Relaxed structures: GaAl2P2As

Shear strain was applied to GaAl2P2As between [001] and [100]. The strain is the decrease of the right angle between them, in hundredths of a radian. Indices refer to the conventional cell of the ordered crystal (Imm2). Only the atoms relaxed in the strained cells.

GaAl2P2As (Imm2), relaxed in PBE (GPAW):
{"group": "Imm2", "cell": {"a": 3.958, "b": 11.876, "c": 5.589}, "sites": [["Al", "4d", 0, 0.1715, 0.0058], ["As", "2a", 0, 0, 0.7538], ["Ga", "2b", 0, 0.5, 0.9891], ["P", "4d", 0, 0.3316, 0.7478]]}

GaAl2P2As (Imm2), relaxed in r2SCAN (VASP):
{"group": "Imm2", "cell": {"a": 3.916, "b": 11.74, "c": 5.529}, "sites": [["Al", "4d", 0, 0.1709, 0.0056], ["As", "2a", 0, 0, 0.7512], ["Ga", "2b", 0, 0.5, 0.989], ["P", "4d", 0, 0.3326, 0.7493]]}

GaAl2P2As (Imm2), +1.5% shear strain between [001] and [100], relaxed in PBEsol (VASP):
{"group": "Cm", "cell": {"a": 6.724, "b": 11.733, "c": 3.915, "beta": 124.75}, "sites": [["Al", "4b", 0.0058, 0.1711, 0.0076], ["As", "2a", 0.2504, 0.5, 0.7483], ["Ga", "2a", 0.4886, 0, 0.9898], ["P", "4b", 0.2497, 0.1671, 0.7484]]}

GaAl2P2As (Imm2), +1.5% shear strain between [001] and [100], relaxed in r2SCAN (VASP):
{"group": "Cm", "cell": {"a": 6.726, "b": 11.742, "c": 3.915, "beta": 124.74}, "sites": [["Al", "4b", 0.0056, 0.1709, 0.0072], ["As", "2a", 0.2513, 0.5, 0.7492], ["Ga", "2a", 0.489, 0, 0.9901], ["P", "4b", 0.2493, 0.1674, 0.7481]]}

GaAl2P2As (Imm2), +1.5% shear strain between [001] and [100], relaxed in PBE (CP2K):
{"group": "Cm", "cell": {"a": 6.793, "b": 11.869, "c": 3.956, "beta": 124.75}, "sites": [["Al", "4b", 0.0058, 0.1715, 0.0074], ["As", "2a", 0.2531, 0.5, 0.7512], ["Ga", "2a", 0.4885, 0, 0.9897], ["P", "4b", 0.2484, 0.168, 0.7472]]}

GaAl2P2As (Imm2), +3% shear strain between [001] and [100], relaxed in PBEsol (VASP):
{"group": "Cm", "cell": {"a": 6.676, "b": 11.733, "c": 3.916, "beta": 124.17}, "sites": [["Al", "4b", 0.4942, 0.3289, 0.9907], ["As", "2a", 0.2495, 0, 0.2538], ["Ga", "2a", 0.0115, 0.5, 0.0091], ["P", "4b", 0.2503, 0.3329, 0.2528]]}

GaAl2P2As (Imm2), +3% shear strain between [001] and [100], relaxed in r2SCAN (VASP):
{"group": "Cm", "cell": {"a": 6.678, "b": 11.742, "c": 3.916, "beta": 124.16}, "sites": [["Al", "4b", 0.0055, 0.1709, 0.0089], ["As", "2a", 0.2514, 0.5, 0.7473], ["Ga", "2a", 0.4889, 0, 0.9911], ["P", "4b", 0.2494, 0.1674, 0.747]]}

GaAl2P2As (Imm2), +3% shear strain between [001] and [100], relaxed in PBE (CP2K):
{"group": "Cm", "cell": {"a": 6.744, "b": 11.869, "c": 3.956, "beta": 124.18}, "sites": [["Al", "4b", 0.0057, 0.1715, 0.0088], ["As", "2a", 0.2532, 0.5, 0.7494], ["Ga", "2a", 0.4885, 0, 0.9909], ["P", "4b", 0.2484, 0.168, 0.746]]}

GaAl2P2As (Imm2), +4.5% shear strain between [001] and [100], relaxed in PBEsol (VASP):
{"group": "Cm", "cell": {"a": 6.628, "b": 11.733, "c": 3.916, "beta": 123.6}, "sites": [["Al", "4b", 0.4944, 0.3289, 0.989], ["As", "2a", 0.2493, 0, 0.2559], ["Ga", "2a", 0.0116, 0.5, 0.0081], ["P", "4b", 0.2502, 0.3329, 0.254]]}

GaAl2P2As (Imm2), +4.5% shear strain between [001] and [100], relaxed in PBE (GPAW):
{"group": "Cm", "cell": {"a": 6.704, "b": 11.875, "c": 3.959, "beta": 123.58}, "sites": [["Al", "4b", 0.4944, 0.3285, 0.9896], ["As", "2a", 0.246, 0, 0.2519], ["Ga", "2a", 0.0111, 0.5, 0.0074], ["P", "4b", 0.2521, 0.3316, 0.2557]]}

GaAl2P2As (Imm2), +4.5% shear strain between [001] and [100], relaxed in r2SCAN (VASP):
{"group": "Cm", "cell": {"a": 6.63, "b": 11.742, "c": 3.916, "beta": 123.58}, "sites": [["Al", "4b", 0.0054, 0.1709, 0.0103], ["As", "2a", 0.2515, 0.5, 0.7455], ["Ga", "2a", 0.4888, 0, 0.9923], ["P", "4b", 0.2495, 0.1675, 0.7458]]}
